Relaxed structures: Sn2Ge3Si3

The amount of In in Sn2Ge3Si3 was varied, by putting it in place of one Sn atom (next to 1 Ge and 3 Si) in cells of 32 and 16 atoms. In each cell the atoms and the lattice relaxed.

Sn2Ge3Si3 (P3m1), relaxed in r2SCAN+D3(BJ):
{"group": "P3m1", "cell": {"a": 4.085, "c": 13.479}, "sites": [["Ge", "1a", 0, 0, 0.098], ["Ge", "1b", "1/3", "2/3", 0.1558], ["Ge", "1b", "1/3", "2/3", 0.3378], ["Si", "1a", 0, 0, 0.6041], ["Si", "1c", "2/3", "1/3", 0.6568], ["Si", "1c", "2/3", "1/3", 0.8324], ["Sn", "1a", 0, 0, 0.4121], ["Sn", "1a", 0, 0, 0.9029]]}

In substituting for Sn (next to 1 Ge and 3 Si) in Sn2Ge3Si3 (P3m1), 12.5% In, relaxed in r2SCAN:
{"group": "P3m1", "cell": {"a": 8.167, "c": 13.599}, "sites": [["Ge", "1a", 0, 0, 0.0956], ["Ge", "1c", "2/3", "1/3", 0.1557], ["Ge", "1c", "2/3", "1/3", 0.3369], ["Ge", "3d", 0.0009, 0.5004, 0.0968], ["Ge", "3d", 0.1656, 0.3313, 0.1567], ["Ge", "3d", 0.1671, 0.3341, 0.3372], ["In", "1a", 0, 0, 0.9046], ["Si", "1a", 0, 0, 0.6048], ["Si", "1b", "1/3", "2/3", 0.6576], ["Si", "1b", "1/3", "2/3", 0.8324], ["Si", "3d", 0.33, 0.165, 0.8309], ["Si", "3d", 0.3344, 0.1672, 0.6575], ["Si", "3d", 0.5001, 0.0002, 0.6046], ["Sn", "1a", 0, 0, 0.4136], ["Sn", "3d", 0, 0.5, 0.4139], ["Sn", "3d", 0.5015, 0.0029, 0.9018]]}

In substituting for Sn (next to 1 Ge and 3 Si) in Sn2Ge3Si3 (P3m1), 12.5% In, relaxed in PBEsol:
{"group": "P3m1", "cell": {"a": 8.154, "c": 13.559}, "sites": [["Ge", "1a", 0, 0, 0.0955], ["Ge", "1c", "2/3", "1/3", 0.155], ["Ge", "1c", "2/3", "1/3", 0.3367], ["Ge", "3d", 0.0009, 0.5005, 0.0968], ["Ge", "3d", 0.1657, 0.3313, 0.156], ["Ge", "3d", 0.1671, 0.3342, 0.3369], ["In", "1a", 0, 0, 0.9048], ["Si", "1a", 0, 0, 0.6053], ["Si", "1b", "1/3", "2/3", 0.6576], ["Si", "1b", "1/3", "2/3", 0.8325], ["Si", "3d", 0.3293, 0.1647, 0.8309], ["Si", "3d", 0.3344, 0.1672, 0.6572], ["Si", "3d", 0.5, 0.0001, 0.6052], ["Sn", "1a", 0, 0, 0.4142], ["Sn", "3d", 0.5, 0.0001, 0.4146], ["Sn", "3d", 0.5016, 0.0032, 0.9018]]}

In substituting for Sn (next to 1 Ge and 3 Si) in Sn2Ge3Si3 (P3m1), 12.5% In, relaxed in r2SCAN+D3(BJ):
{"group": "P3m1", "cell": {"a": 8.133, "c": 13.551}, "sites": [["Ge", "1a", 0, 0, 0.0957], ["Ge", "1c", "2/3", "1/3", 0.1556], ["Ge", "1c", "2/3", "1/3", 0.3367], ["Ge", "3d", 0.0009, 0.5004, 0.0968], ["Ge", "3d", 0.1657, 0.3313, 0.1566], ["Ge", "3d", 0.1671, 0.3341, 0.337], ["In", "1a", 0, 0, 0.905], ["Si", "1a", 0, 0, 0.6047], ["Si", "1b", "1/3", "2/3", 0.6577], ["Si", "1b", "1/3", "2/3", 0.8325], ["Si", "3d", 0.3299, 0.165, 0.831], ["Si", "3d", 0.3344, 0.1672, 0.6575], ["Si", "3d", 0.5001, 0.0002, 0.6046], ["Sn", "1a", 0, 0, 0.4136], ["Sn", "3d", 0, 0.5, 0.4139], ["Sn", "3d", 0.5015, 0.003, 0.9021]]}

In substituting for Sn (next to 1 Ge and 3 Si) in Sn2Ge3Si3 (P3m1), 25% In, spin-polarized, relaxed in r2SCAN:
16
Lattice="4.0684 0 0 -2.0342 3.5234 0 0 0 27.3903" pbc="T T T"
Ge 0 0 1.317
Ge 0 2.349 2.129
Ge 0 2.349 4.584
Sn 0 0 5.635
Si 0 0 8.233
Si 2.034 1.174 8.96
Si 2.034 1.174 11.302
In 0 0 12.403
Ge 0 0 15.041
Ge 0 2.349 15.878
Ge 0 2.349 18.336
Sn 0 0 19.409
Si 0 0 22.005
Si 2.034 1.174 22.726
Si 2.034 1.174 25.096
Sn 0 0 26.069

In substituting for Sn (next to 1 Ge and 3 Si) in Sn2Ge3Si3 (P3m1), 25% In, spin-polarized, relaxed in PBEsol:
16
Lattice="4.057 0 0 -2.0285 3.5135 0 0 0 27.3223" pbc="T T T"
Ge 0 0 1.315
Ge 0 2.342 2.124
Ge 0 2.342 4.577
Sn 0 0 5.639
Si 0 0 8.23
Si 2.029 1.171 8.944
Si 2.029 1.171 11.286
In 0 0 12.352
Ge 0 0 14.981
Ge 0 2.342 15.82
Ge 0 2.342 18.276
Sn 0 0 19.373
Si 0 0 21.959
Si 2.029 1.171 22.666
Si 2.029 1.171 25.03
Sn 0 0 26.006

In substituting for Sn (next to 1 Ge and 3 Si) in Sn2Ge3Si3 (P3m1), 25% In, spin-polarized, relaxed in r2SCAN+D3(BJ):
16
Lattice="4.0509 0 0 -2.0255 3.5082 0 0 0 27.2901" pbc="T T T"
Ge 0 0 1.313
Ge 0 2.339 2.12
Ge 0 2.339 4.564
Sn 0 0 5.614
Si 0 0 8.202
Si 2.025 1.169 8.926
Si 2.025 1.169 11.261
In 0 0 12.362
Ge 0 0 14.987
Ge 0 2.339 15.819
Ge 0 2.339 18.267
Sn 0 0 19.338
Si 0 0 21.924
Si 2.025 1.169 22.642
Si 2.025 1.169 25.005
Sn 0 0 25.977
